Relaxed structures: Zn2AlNO2

Films of Zn2AlNO2 with (100) faces were cut to different thicknesses. Each has the bulk's composition, and bare surfaces. Indices refer to the conventional cell of the ordered crystal (Cmc21). The in-plane lattice was held at the bulk's, and all atoms relaxed.

Zn2AlNO2 (Cmc21), relaxed in HSE06:
{"group": "Cmc2_1", "cell": {"a": 9.49, "b": 5.545, "c": 5.172}, "sites": [["Al", "4a", 0, 0.3409, 0.9961], ["N", "4a", 0, 0.3552, 0.6402], ["O", "8b", 0.1547, 0.1765, 0.1033], ["Zn", "8b", 0.1593, 0.1753, 0.4998]]}

The (100) surface of Zn2AlNO2 (Cmc21), 4.7 Å film, relaxed in HSE06:
12
Lattice="5.544 0 0 0 5.1703 0 0 0 16.0137" pbc="T T F"
O 1.822 2 6.561
O 3.722 4.586 6.561
Zn 1.924 0.088 6.663
Zn 3.62 2.673 6.663
N 4.745 1.827 8.007
Al 0.892 2.566 8.007
N 0.799 4.412 8.007
Al 4.652 5.151 8.007
Zn 1.924 0.088 9.351
Zn 3.62 2.673 9.351
O 1.822 2 9.453
O 3.722 4.586 9.453

The (100) surface of Zn2AlNO2 (Cmc21), 4.7 Å film, relaxed in PBEsol:
12
Lattice="5.5233 0 0 0 5.1714 0 0 0 16.0137" pbc="T T F"
O 1.81 1.998 6.542
O 3.713 4.583 6.542
Zn 1.929 0.095 6.685
Zn 3.595 2.681 6.685
N 4.721 1.825 8.007
Al 0.894 2.561 8.007
N 0.803 4.411 8.007
Al 4.629 5.147 8.007
Zn 1.929 0.095 9.329
Zn 3.595 2.681 9.329
O 1.81 1.998 9.472
O 3.713 4.583 9.472

The (100) surface of Zn2AlNO2 (Cmc21), 4.7 Å film, relaxed in r2SCAN:
12
Lattice="5.5302 0 0 0 5.1683 0 0 0 16.0137" pbc="T T F"
O 1.815 1.998 6.558
O 3.715 4.583 6.558
Zn 1.924 0.09 6.673
Zn 3.606 2.674 6.673
N 4.732 1.824 8.007
Al 0.891 2.565 8.007
N 0.798 4.409 8.007
Al 4.64 5.149 8.007
Zn 1.924 0.09 9.34
Zn 3.606 2.674 9.34
O 1.815 1.998 9.456
O 3.715 4.583 9.456

The (100) surface of Zn2AlNO2 (Cmc21), 4.7 Å film, relaxed in r2SCAN+D3(BJ)-ATM:
12
Lattice="5.5179 0 0 0 5.1577 0 0 0 16.0137" pbc="T T F"
O 1.809 1.996 6.556
O 3.709 4.574 6.556
Zn 1.919 0.089 6.672
Zn 3.599 2.668 6.672
N 4.72 1.821 8.007
Al 0.889 2.559 8.007
N 0.798 4.399 8.007
Al 4.629 5.138 8.007
Zn 1.919 0.089 9.341
Zn 3.599 2.668 9.341
O 1.809 1.996 9.458
O 3.709 4.574 9.458

The (100) surface of Zn2AlNO2 (Cmc21), 9.5 Å film, relaxed in HSE06:
24
Lattice="5.544 0 0 0 5.1703 0 0 0 20.7443" pbc="T T F"
O 1.83 2.013 6.557
O 3.714 4.598 6.557
Zn 1.933 0.111 6.699
Zn 3.611 2.696 6.699
Al 4.66 0.003 7.954
N 4.746 1.843 7.99
Al 0.884 2.588 7.954
N 0.798 4.428 7.99
O 1.788 2.039 9.46
Zn 3.752 2.561 9.535
O 3.756 4.624 9.46
Zn 1.792 5.146 9.535
Zn 0.98 2.561 11.209
Zn 4.564 5.146 11.209
O 4.56 2.039 11.284
O 0.984 4.624 11.284
Al 1.888 0.003 12.79
N 1.974 1.843 12.754
Al 3.656 2.588 12.79
N 3.57 4.428 12.754
Zn 4.705 0.111 14.046
Zn 0.839 2.696 14.046
O 4.602 2.013 14.187
O 0.942 4.598 14.187

The (100) surface of Zn2AlNO2 (Cmc21), 9.5 Å film, relaxed in PBEsol:
24
Lattice="5.5233 0 0 0 5.1714 0 0 0 20.7443" pbc="T T F"
O 1.82 2.013 6.546
O 3.703 4.599 6.546
Zn 1.937 0.122 6.735
Zn 3.587 2.708 6.735
Al 4.637 0.001 7.961
N 4.721 1.844 8.002
Al 0.886 2.587 7.961
N 0.802 4.429 8.002
O 1.788 2.029 9.473
Zn 3.74 2.564 9.538
O 3.735 4.614 9.473
Zn 1.784 5.149 9.538
Zn 0.978 2.564 11.206
Zn 4.545 5.149 11.206
O 4.549 2.029 11.272
O 0.974 4.614 11.272
N 1.96 1.844 12.742
N 3.564 4.429 12.742
Al 1.876 0.001 12.784
Al 3.647 2.587 12.784
Zn 4.698 0.122 14.009
Zn 0.825 2.708 14.009
O 4.582 2.013 14.198
O 0.941 4.599 14.198

The (100) surface of Zn2AlNO2 (Cmc21), 9.5 Å film, relaxed in r2SCAN:
24
Lattice="5.5302 0 0 0 5.1683 0 0 0 20.7443" pbc="T T F"
O 1.825 2.011 6.561
O 3.706 4.595 6.561
Zn 1.932 0.113 6.719
Zn 3.599 2.697 6.719
Al 4.648 0.004 7.96
N 4.733 1.841 8.001
Al 0.883 2.588 7.96
N 0.798 4.425 8.001
O 1.785 2.034 9.466
Zn 3.741 2.563 9.539
O 3.745 4.619 9.466
Zn 1.789 5.147 9.539
Zn 0.976 2.563 11.205
Zn 4.554 5.147 11.205
O 4.55 2.034 11.279
O 0.98 4.619 11.279
N 1.968 1.841 12.743
N 3.563 4.425 12.743
Al 1.882 0.004 12.784
Al 3.648 2.588 12.784
Zn 4.697 0.113 14.025
Zn 0.834 2.697 14.025
O 4.59 2.011 14.183
O 0.94 4.595 14.183

The (100) surface of Zn2AlNO2 (Cmc21), 9.5 Å film, relaxed in r2SCAN+D3(BJ)-ATM:
24
Lattice="5.5179 0 0 0 5.1577 0 0 0 20.7443" pbc="T T F"
O 1.818 2.008 6.562
O 3.7 4.587 6.562
Zn 1.926 0.112 6.723
Zn 3.591 2.691 6.723
Al 4.637 0.003 7.964
N 4.721 1.837 8.007
Al 0.881 2.582 7.964
N 0.797 4.416 8.007
O 1.782 2.029 9.467
Zn 3.732 2.559 9.542
O 3.736 4.608 9.467
Zn 1.786 5.137 9.542
Zn 0.973 2.559 11.202
Zn 4.545 5.137 11.202
O 4.541 2.029 11.277
O 0.977 4.608 11.277
N 1.962 1.837 12.737
N 3.556 4.416 12.737
Al 1.878 0.003 12.78
Al 3.64 2.582 12.78
Zn 4.685 0.112 14.021
Zn 0.832 2.691 14.021
O 4.577 2.008 14.182
O 0.941 4.587 14.182

The (100) surface of Zn2AlNO2 (Cmc21), 14.2 Å film, relaxed in HSE06:
36
Lattice="5.544 0 0 0 5.1703 0 0 0 25.4749" pbc="T T F"
O 1.83 2.02 6.55
O 3.714 4.605 6.55
Zn 1.933 0.118 6.689
Zn 3.611 2.703 6.689
Al 4.66 0.01 7.948
Al 0.884 2.595 7.948
N 4.746 1.849 7.981
N 0.798 4.434 7.981
O 1.786 2.046 9.455
Zn 3.748 2.571 9.52
O 3.758 4.631 9.455
Zn 1.796 5.157 9.52
Zn 0.976 2.569 11.218
Zn 4.568 5.155 11.218
O 4.566 2.037 11.271
O 0.978 4.623 11.271
Al 1.89 0.007 12.737
N 1.969 1.848 12.737
Al 3.654 2.592 12.737
N 3.575 4.433 12.737
O 4.566 2.037 14.204
O 0.978 4.623 14.204
Zn 0.976 2.569 14.256
Zn 4.568 5.155 14.256
O 1.786 2.046 16.02
Zn 3.748 2.571 15.955
O 3.758 4.631 16.02
Zn 1.796 5.157 15.955
Al 4.66 0.01 17.527
N 4.746 1.849 17.494
Al 0.884 2.595 17.527
N 0.798 4.434 17.494
Zn 1.933 0.118 18.786
Zn 3.611 2.703 18.786
O 1.83 2.02 18.925
O 3.714 4.605 18.925

The (100) surface of Zn2AlNO2 (Cmc21), 14.2 Å film, relaxed in PBEsol:
36
Lattice="5.5233 0 0 0 5.1714 0 0 0 25.4749" pbc="T T F"
O 1.82 2.02 6.547
O 3.703 4.606 6.547
Zn 1.936 0.129 6.733
Zn 3.587 2.715 6.733
Al 4.637 0.008 7.962
N 4.721 1.851 8.001
Al 0.886 2.594 7.962
N 0.802 4.437 8.001
O 1.786 2.037 9.476
Zn 3.735 2.575 9.531
O 3.737 4.623 9.476
Zn 1.788 5.161 9.531
Zn 0.974 2.573 11.224
Zn 4.549 5.158 11.224
O 4.556 2.029 11.265
O 0.967 4.614 11.265
Al 1.877 0.007 12.737
N 1.953 1.852 12.737
Al 3.646 2.592 12.737
N 3.571 4.438 12.737
O 4.556 2.029 14.21
O 0.967 4.614 14.21
Zn 0.974 2.573 14.251
Zn 4.549 5.158 14.251
Zn 3.735 2.575 15.944
Zn 1.788 5.161 15.944
O 1.786 2.037 15.999
O 3.737 4.623 15.999
Al 4.637 0.008 17.513
N 4.721 1.851 17.474
Al 0.886 2.594 17.513
N 0.802 4.437 17.474
Zn 1.936 0.129 18.742
Zn 3.587 2.715 18.742
O 1.82 2.02 18.928
O 3.703 4.606 18.928

The (100) surface of Zn2AlNO2 (Cmc21), 14.2 Å film, relaxed in r2SCAN:
36
Lattice="5.5302 0 0 0 5.1683 0 0 0 25.4749" pbc="T T F"
O 1.825 2.017 6.561
O 3.705 4.602 6.561
Zn 1.931 0.119 6.716
Zn 3.599 2.704 6.716
Al 4.647 0.01 7.961
N 4.733 1.848 7.999
Al 0.883 2.594 7.961
N 0.797 4.432 7.999
O 1.784 2.042 9.468
Zn 3.737 2.573 9.531
O 3.746 4.626 9.468
Zn 1.793 5.157 9.531
Zn 0.972 2.57 11.222
Zn 4.558 5.155 11.222
O 4.557 2.034 11.272
O 0.973 4.618 11.272
Al 1.884 0.01 12.737
N 1.961 1.849 12.737
Al 3.646 2.594 12.737
N 3.569 4.433 12.737
O 4.557 2.034 14.203
O 0.973 4.618 14.203
Zn 0.972 2.57 14.253
Zn 4.558 5.155 14.253
Zn 3.737 2.573 15.944
Zn 1.793 5.157 15.944
O 1.784 2.042 16.007
O 3.746 4.626 16.007
Al 4.647 0.01 17.514
N 4.733 1.848 17.475
Al 0.883 2.594 17.514
N 0.797 4.432 17.475
Zn 1.931 0.119 18.759
Zn 3.599 2.704 18.759
O 1.825 2.017 18.914
O 3.705 4.602 18.914

The (100) surface of Zn2AlNO2 (Cmc21), 14.2 Å film, relaxed in r2SCAN+D3(BJ)-ATM:
36
Lattice="5.5179 0 0 0 5.1577 0 0 0 25.4749" pbc="T T F"
O 1.818 2.015 6.568
O 3.7 4.594 6.568
Zn 1.926 0.119 6.726
Zn 3.592 2.697 6.726
Al 4.637 0.01 7.971
N 4.721 1.844 8.011
Al 0.881 2.589 7.971
N 0.797 4.423 8.011
O 1.781 2.037 9.475
Zn 3.728 2.569 9.539
O 3.737 4.616 9.475
Zn 1.79 5.148 9.539
Zn 0.97 2.566 11.225
Zn 4.548 5.145 11.225
O 4.548 2.028 11.274
O 0.97 4.607 11.274
Al 1.88 0.009 12.737
N 1.956 1.844 12.737
Al 3.638 2.588 12.737
N 3.561 4.423 12.737
O 4.548 2.028 14.201
O 0.97 4.607 14.201
Zn 0.97 2.566 14.25
Zn 4.548 5.145 14.25
Zn 3.728 2.569 15.936
Zn 1.79 5.148 15.936
O 1.781 2.037 16
O 3.737 4.616 16
Al 4.637 0.01 17.504
N 4.721 1.844 17.464
Al 0.881 2.589 17.504
N 0.797 4.423 17.464
Zn 1.926 0.119 18.749
Zn 3.592 2.697 18.749
O 1.818 2.015 18.907
O 3.7 4.594 18.907
